Relaxed structures: Y2Hf2N3

One point defect at a time was put into Y2Hf2N3: N vacancy (next to 3 Hf and 3 Y); Y vacancy. The perfect cell has 35 atoms. Its lattice was held, and the atoms relaxed.

Y2Hf2N3 (C2/m), relaxed in PBEsol:
{"group": "C2/m", "cell": {"a": 11.33, "b": 3.343, "c": 5.676, "beta": 105.46}, "sites": [["Hf", "4i", 0.1401, 0, 0.3496], ["N", "2a", 0, 0, 0], ["N", "4i", 0.2478, 0.5, 0.2626], ["Y", "4i", 0.1196, 0.5, 0.8541]]}

A neutral N vacancy (next to 3 Hf and 3 Y) in Y2Hf2N3 (C2/m), 35-atom cell, relaxed in r2SCAN:
34
Lattice="5.7352 5.054 -0.003 4.1573 -5.054 5.4828 1.578 -6.7387 -5.4858" pbc="T T T"
N 1.595 -6.741 -5.462
Y 5.714 -3.363 -4.658
N 4.007 -5.042 -4.041
Hf 2.682 -6.737 -3.614
Hf 2.637 -3.369 -3.56
Hf 4.73 -8.502 -1.941
Hf 4.723 -4.98 -1.941
Hf 4.682 -1.692 -1.912
N 9.02 -5.086 -1.436
N 3.281 -3.35 -1.44
N 3.31 0.002 -1.44
Y 7.312 -6.752 -0.827
Y 7.274 -3.417 -0.833
Y 1.603 -1.678 -0.831
Y 7.273 0.062 -0.818
N 5.732 -8.436 -0.019
N 5.73 -5.06 -0.007
N 5.756 -1.678 -0.017
N 5.732 1.693 -0.002
Y 9.863 -5.046 0.818
Y 4.127 -3.381 0.826
Y 4.139 -0.001 0.833
Y 4.185 -6.745 0.859
N 8.16 -6.73 1.431
N 8.158 -3.366 1.437
N 2.429 -1.694 1.438
N 8.146 -0.008 1.436
Hf 6.801 -5.064 1.918
Hf 6.808 -1.687 1.895
Hf 6.785 1.694 1.939
Hf 8.825 -3.365 3.565
Hf 8.824 0.008 3.57
N 7.47 -1.681 4.038
Y 5.752 -3.37 4.651

A neutral N vacancy (next to 3 Hf and 3 Y) in Y2Hf2N3 (C2/m), 35-atom cell, relaxed in PBEsol:
34
Lattice="5.6649 5.0145 0.0223 4.1304 -5.0145 5.487 1.5345 -6.686 -5.4647" pbc="T T T"
N 1.548 -6.687 -5.446
Y 5.615 -3.34 -4.652
N 3.937 -5.009 -4.007
Hf 2.608 -6.682 -3.586
Hf 2.582 -3.345 -3.533
Hf 4.676 -8.429 -1.921
Hf 4.67 -4.948 -1.923
Hf 4.623 -1.681 -1.896
N 8.907 -5.034 -1.395
N 3.24 -3.33 -1.424
N 3.269 0 -1.423
Y 7.23 -6.697 -0.765
Y 7.191 -3.389 -0.766
Y 1.585 -1.666 -0.791
Y 7.189 0.059 -0.756
N 5.662 -8.367 0.005
N 5.66 -5.02 0.019
N 5.687 -1.666 0.007
N 5.664 1.676 0.022
Y 4.127 -6.691 0.848
Y 9.739 -5.007 0.829
Y 4.074 -3.35 0.814
Y 4.082 -0.002 0.821
N 8.062 -6.678 1.465
N 8.064 -3.34 1.471
N 2.398 -1.675 1.452
N 8.054 -0.007 1.467
Hf 6.725 -1.674 1.929
Hf 6.717 -5.022 1.951
Hf 6.704 1.681 1.969
Hf 8.742 -3.337 3.586
Hf 8.739 0.008 3.591
N 7.398 -1.669 4.058
Y 5.71 -3.343 4.695

A neutral Y vacancy in Y2Hf2N3 (C2/m), 35-atom cell, relaxed in r2SCAN:
34
Lattice="5.7352 5.054 -0.003 4.1573 -5.054 5.4828 1.578 -6.7387 -5.4858" pbc="T T T"
Y 5.721 -3.407 -4.646
N 3.895 -4.976 -3.984
Hf 2.723 -6.732 -3.623
Hf 2.635 -3.316 -3.565
Hf 4.672 -8.476 -1.931
Hf 4.689 -5.018 -1.926
Hf 4.676 -1.626 -1.847
N 3.406 -6.747 -1.512
N 3.292 0.018 -1.529
N 9.062 -5.057 -1.426
N 3.323 -3.334 -1.42
Y 7.356 -6.749 -0.799
Y 7.338 -3.396 -0.832
Y 1.615 -1.658 -0.828
Y 7.318 0.003 -0.839
N 5.832 -1.747 -0.051
N 5.829 1.749 -0.053
N 5.739 -8.425 0.015
N 5.718 -5.038 -0.01
N 0.012 -0.008 0.009
Y 4.139 -6.733 0.819
Y 9.879 -5.061 0.839
Y 4.141 -3.324 0.836
N 8.166 -3.366 1.447
N 8.122 -0.009 1.425
N 8.174 -6.731 1.457
N 2.277 -1.777 1.515
Hf 6.783 -5.041 1.897
Hf 6.758 -1.682 1.875
Hf 6.715 1.606 1.871
Hf 8.816 -3.404 3.624
Hf 8.811 -0.012 3.572
N 7.487 -1.722 4.071
Y 5.747 -3.359 4.65

A neutral Y vacancy in Y2Hf2N3 (C2/m), 35-atom cell, relaxed in PBEsol:
34
Lattice="5.6649 5.0145 0.0223 4.1304 -5.0145 5.487 1.5345 -6.686 -5.4647" pbc="T T T"
Y 5.628 -3.378 -4.64
N 3.837 -4.943 -3.958
Hf 2.661 -6.684 -3.587
Hf 2.576 -3.293 -3.533
Hf 4.618 -8.4 -1.917
Hf 4.629 -4.988 -1.91
Hf 4.617 -1.613 -1.832
N 3.337 -6.695 -1.482
N 3.249 0.02 -1.506
N 8.945 -5.022 -1.393
N 3.277 -3.31 -1.407
Y 7.257 -3.368 -0.772
Y 1.6 -1.644 -0.79
Y 7.234 0.002 -0.774
Y 7.261 -6.697 -0.739
N 5.67 -8.361 0.039
N 5.651 -5 0.015
N 5.745 -1.728 -0.019
N 0.012 -0.007 0.008
N 5.745 1.731 -0.021
Y 4.083 -6.683 0.8
Y 9.758 -5.018 0.846
Y 4.086 -3.303 0.817
N 8.076 -6.679 1.491
N 8.064 -3.337 1.483
N 2.274 -1.758 1.51
N 8.031 -0.007 1.46
Hf 6.704 -5.006 1.925
Hf 6.677 -1.668 1.906
Hf 6.636 1.604 1.906
Hf 8.733 -3.376 3.643
Hf 8.73 -0.013 3.592
N 7.411 -1.703 4.084
Y 5.707 -3.334 4.699
